Relaxed structures: InAlAsSb

A uniaxial stress strained InAlAsSb along [11-20]. Positive strain is tensile. Indices refer to the conventional cell of the ordered crystal (P3m1). The atoms and the rest of the lattice relaxed, so that the only stress is the imposed one.

InAlAsSb (P3m1), -1% uniaxial strain along [11-20], relaxed in LDA (VASP):
{"group": "Cm", "cell": {"a": 7.409, "b": 4.22, "c": 7.094, "beta": 90.0}, "sites": [["Al", "2a", 0.1659, 0.5, 0.0159], ["As", "2a", 0.4982, 0.5, 0.111], ["In", "2a", 0.0002, 0, 0.4796], ["Sb", "2a", 0.169, 0.5, 0.6426]]}

InAlAsSb (P3m1), -2% uniaxial strain along [11-20], relaxed in LDA (VASP):
{"group": "Cm", "cell": {"a": 7.438, "b": 4.178, "c": 7.105, "beta": 90.01}, "sites": [["Al", "2a", 0.1651, 0.5, 0.0157], ["As", "2a", 0.4963, 0.5, 0.1112], ["In", "2a", 0.0004, 0, 0.479], ["Sb", "2a", 0.1715, 0.5, 0.6431]]}

InAlAsSb (P3m1), -3% uniaxial strain along [11-20], relaxed in LDA (VASP):
{"group": "Cm", "cell": {"a": 7.464, "b": 4.135, "c": 7.117, "beta": 90.02}, "sites": [["Al", "2a", 0.1644, 0.5, 0.0155], ["As", "2a", 0.4945, 0.5, 0.1114], ["In", "2a", 0.0006, 0, 0.4784], ["Sb", "2a", 0.1738, 0.5, 0.6437]]}

InAlAsSb (P3m1), -3% uniaxial strain along [11-20], other dimensions held, relaxed in LDA (VASP):
{"group": "Cm", "cell": {"a": 7.384, "b": 4.135, "c": 7.081, "beta": 90.0}, "sites": [["Al", "2a", 0.1645, 0.5, 0.9842], ["As", "2a", 0.4953, 0.5, 0.889], ["In", "2a", 0.001, 0, 0.522], ["Sb", "2a", 0.1726, 0.5, 0.3558]]}
